Relaxed structures: HfZrNi2Sn2

Films of HfZrNi2Sn2 with (11-20) faces were cut to different thicknesses. Each has the bulk's composition, and bare surfaces. Indices refer to the conventional cell of the ordered crystal (R3m). On the cubic axes of the simpler crystal in which Zr and Hf aren't told apart, (11-20) is of the type {110}. The in-plane lattice was held at the bulk's, and all atoms relaxed.

HfZrNi2Sn2 (R3m), relaxed in LDA (VASP):
{"group": "R3m", "cell": {"a": 4.244, "c": 20.795}, "sites": [["Hf", "3a", 0, 0, 0.5], ["Ni", "3a", 0, 0, 0.3755], ["Ni", "3a", 0, 0, 0.8745], ["Sn", "3a", 0, 0, 0.2495], ["Sn", "3a", 0, 0, 0.7505], ["Zr", "3a", 0, 0, 0]]}

The (11-20) surface of HfZrNi2Sn2 (R3m), 4.2 Å film, relaxed in LDA (VASP):
12
Lattice="7.3521 0 0 -2.45 6.9308 0 0 0 15.122" pbc="T T F"
Sn 1.216 1.732 6.324
Sn 3.652 5.223 6.333
Ni 3.687 2.585 6.589
Ni -1.205 6.057 6.608
Zr -1.215 3.463 6.713
Hf 3.67 0 6.763
Hf 2.445 3.465 8.359
Zr -2.44 6.928 8.409
Ni 0.02 2.591 8.514
Ni 2.462 6.05 8.533
Sn 4.877 1.757 8.789
Sn -0.009 5.198 8.798

The (11-20) surface of HfZrNi2Sn2 (R3m), 6.4 Å film, relaxed in LDA (VASP):
18
Lattice="7.3521 0 0 -2.45 6.9308 0 0 0 17.2441" pbc="T T F"
Sn 1.228 1.741 6.397
Sn 3.653 5.204 6.376
Zr 6.108 3.479 6.535
Hf 3.656 0.014 6.571
Ni 3.687 2.582 6.629
Ni -1.199 6.057 6.615
Sn 4.945 1.709 8.622
Ni -0.036 2.638 8.622
Hf 2.481 3.443 8.622
Sn 0.039 5.165 8.622
Ni 2.39 6.095 8.622
Zr -2.416 6.908 8.622
Ni 3.687 2.582 10.615
Ni -1.199 6.057 10.629
Hf 3.656 0.014 10.673
Zr 6.108 3.479 10.709
Sn 1.228 1.741 10.847
Sn 3.653 5.204 10.868

The (11-20) surface of HfZrNi2Sn2 (R3m), 8.5 Å film, relaxed in LDA (VASP):
24
Lattice="7.3521 0 0 -2.45 6.9308 0 0 0 19.3661" pbc="T T F"
Sn 3.637 5.213 6.348
Sn 1.231 1.741 6.37
Hf 3.665 0.007 6.627
Ni 3.695 2.582 6.644
Zr 6.12 3.475 6.586
Ni -1.194 6.051 6.632
Ni -0.008 2.616 8.6
Hf 2.459 3.462 8.567
Ni 2.417 6.076 8.615
Zr -2.443 6.92 8.565
Sn 4.916 1.724 8.676
Sn 0.016 5.184 8.681
Sn 1.241 1.718 10.685
Sn 3.691 5.189 10.69
Ni 3.642 2.61 10.751
Zr -1.218 3.454 10.801
Ni -1.233 6.082 10.766
Hf 1.234 6.928 10.799
Ni 0.031 2.586 12.734
Hf 2.44 3.472 12.739
Ni 2.47 6.047 12.722
Zr 7.345 0.009 12.78
Sn 4.862 1.748 13.018
Sn 0.006 5.206 12.996
